Relaxed structures: Pt2NiAg

The outermost plane of Ag on both faces of a (11-20) film of Pt2NiAg was replaced by Cu, Zn or Au. The film has 24 atoms in its cell. They relaxed, at the in-plane lattice that an earlier step gave it.

A (11-20) film of Pt2NiAg, about 8 Å thick, spin-polarized, relaxed in PBEsol:
24
Lattice="9.0065 0 0 -0.8297 4.6614 0 0 0 19.8339" pbc="T T F"
Ag 4.503 0 6.334
Pt 1.821 1.182 6.629
Pt 6.356 3.48 6.629
Ni -0.415 2.331 6.83
Ag 4.088 2.331 7.702
Pt 6.678 1.123 7.842
Pt 1.499 3.538 7.842
Ni 0 0 7.954
Ag 4.503 0 9.208
Pt 1.9 1.185 9.252
Ni -0.415 2.331 9.257
Pt 6.277 3.476 9.252
Ni 0 0 10.577
Pt 6.691 1.146 10.582
Ag 4.088 2.331 10.626
Pt 1.485 3.516 10.582
Ni -0.415 2.331 11.88
Pt 1.914 1.207 11.991
Pt 6.263 3.454 11.991
Ag 4.503 0 12.132
Ni 0 0 13.004
Pt 6.771 1.149 13.205
Pt 1.406 3.513 13.205
Ag 4.088 2.331 13.5

A (11-20) film of Pt2NiAg, about 8 Å thick, with Cu for the outermost Ag, spin-polarized, relaxed in PBEsol:
24
Lattice="9.0065 0 0 -0.8297 4.6614 0 0 0 20.1645" pbc="T T F"
Cu 4.503 0 6.811
Pt 1.84 1.17 6.8
Pt 6.337 3.491 6.8
Ni -0.415 2.331 7.021
Ag 4.088 2.331 7.833
Pt 6.645 1.119 7.989
Pt 1.532 3.542 7.989
Ni 0 0 8.116
Ag 4.503 0 9.41
Pt 1.894 1.184 9.421
Ni -0.415 2.331 9.42
Pt 6.283 3.477 9.421
Ni 0 0 10.744
Pt 6.698 1.146 10.744
Pt 1.479 3.515 10.744
Ag 4.088 2.331 10.754
Ni -0.415 2.331 12.048
Pt 1.946 1.211 12.176
Pt 6.23 3.45 12.176
Ag 4.503 0 12.332
Ni 0 0 13.143
Pt 6.752 1.161 13.365
Cu 4.088 2.331 13.353
Pt 1.425 3.501 13.365

A (11-20) film of Pt2NiAg, about 8 Å thick, with Zn for the outermost Ag, spin-polarized, relaxed in PBEsol:
24
Lattice="9.0065 0 0 -0.8297 4.6614 0 0 0 20.1645" pbc="T T F"
Zn 4.503 0 6.736
Pt 1.851 1.166 6.787
Pt 6.326 3.496 6.787
Ni -0.415 2.331 7.018
Ag 4.088 2.331 7.832
Pt 6.638 1.118 7.992
Pt 1.539 3.543 7.992
Ni 0 0 8.109
Ag 4.503 0 9.418
Pt 1.891 1.184 9.419
Ni -0.415 2.331 9.417
Pt 6.286 3.478 9.419
Ni 0 0 10.748
Pt 6.701 1.147 10.746
Ag 4.088 2.331 10.746
Pt 1.476 3.514 10.746
Ni -0.415 2.331 12.055
Pt 1.953 1.212 12.172
Pt 6.223 3.449 12.172
Ag 4.503 0 12.333
Ni 0 0 13.147
Pt 6.741 1.165 13.378
Zn 4.088 2.331 13.428
Pt 1.436 3.496 13.378

A (11-20) film of Pt2NiAg, about 8 Å thick, with Au for the outermost Ag, spin-polarized, relaxed in PBEsol:
24
Lattice="9.0065 0 0 -0.8297 4.6614 0 0 0 20.1645" pbc="T T F"
Au 4.503 0 6.558
Pt 1.848 1.163 6.786
Pt 6.329 3.499 6.786
Ni -0.415 2.331 6.979
Ag 4.088 2.331 7.895
Pt 6.679 1.142 8.003
Pt 1.498 3.52 8.003
Ni 0 0 8.095
Ag 4.503 0 9.397
Pt 1.886 1.169 9.418
Ni -0.415 2.331 9.402
Pt 6.291 3.493 9.418
Pt 6.705 1.162 10.747
Pt 1.471 3.499 10.747
Ni 0 0 10.763
Ag 4.088 2.331 10.768
Ni -0.415 2.331 12.07
Pt 1.913 1.189 12.162
Pt 6.264 3.472 12.162
Ag 4.503 0 12.269
Ni 0 0 13.186
Pt 6.744 1.168 13.378
Pt 1.433 3.493 13.378
Au 4.088 2.331 13.606
